Computed properties of K2AcLaS4 (P2/m)

The starting structure is a calculated one from the Alexandria database (agm004830256).

Method
r2SCAN: meta-GGA DFT (our DFT code), gave the structure
HSE06: hybrid DFT (VASP), at the r2SCAN geometry
PBEsol: plane-wave DFT (our DFT code), relaxed for itself
MACE-MPA-0: machine-learned potential, relaxed for itself

Computing times, on virtual CPUs of a shared AMD EPYC server
Method | k-points | One run
r2SCAN (our DFT code) | 4×6×3 | 76 s on 1 CPU
PBEsol (our DFT code) | 4×6×3 | 63 s on 1 CPU
r2SCAN+D3(BJ) (our DFT code) | 4×6×3 | 37 s on 1 CPU
DD-r2SCANH (our DFT code) | 2×3×2 | 69 s on 1 CPU
HSE06 (VASP) | 2×4×2 | not given
MACE-MPA-0 | n/a | under 1 s on 1 CPU
One run is the wall time to compute the 8-atom cell from scratch, at fixed geometry with those k-points, plus any analysis of its bands, orbitals and charges, which differs between methods. One run of DD-r2SCANH (our DFT code) leaves out the run for its permittivity. Semilocal runs correct the energies, forces and stresses of HSE06 (VASP) for a coarse k-mesh, and a single run's time leaves them out.

Spin-orbit coupling is left out of the properties listed below, though the crystal holds Ac. The formation energy's elemental references include the S8 molecule. The HSE06 k-mesh is coarse, which can put its gap about 0.05 eV off.

Structure
The crystal is monoclinic (P2/m). Its primitive cell in POSCAR format:
K2AcLaS4
1.0
7.5552 0 -0.0012
0 4.3607 0
-2.5158 0 7.3399
S K La Ac
4 2 1 1
Direct
0.2307 0 0.7112
0.7693 0 0.2888
0.255 0.5 0.2852
0.745 0.5 0.7148
0 0 0
0.5 0.5 0
0 0.5 0.5
0.5 0 0.5

K has 6 S at 3.25 to 3.31 Å; La has 6 S at 2.93 to 2.94 Å; Ac has 6 S at 2.99 to 3.00 Å.

Properties
Property | r2SCAN | HSE06 | PBEsol | MACE-MPA-0
Band gap (eV) | 3.10 | 3.63 | 2.61 | n/a
Formation energy (eV/atom) | −2.212 | n/a | −1.920 | −1.915
Volume per atom (Å³) | 30.23 | n/a | 29.20 | 30.61
Mean static permittivity | 11.7 | n/a | 12.4 | n/a
Bulk modulus (GPa) | n/a | n/a | 38 | 33
Harmonic-mean hole mass (m_e) | 0.83 | 0.76 | 0.75 | n/a

In r2SCAN the gap is nearly direct; the valence edge is mainly S p; the conduction edge is mainly La d and Ac d.

Stability
At 0 K, r2SCAN finds no imaginary vibration at the zone centre.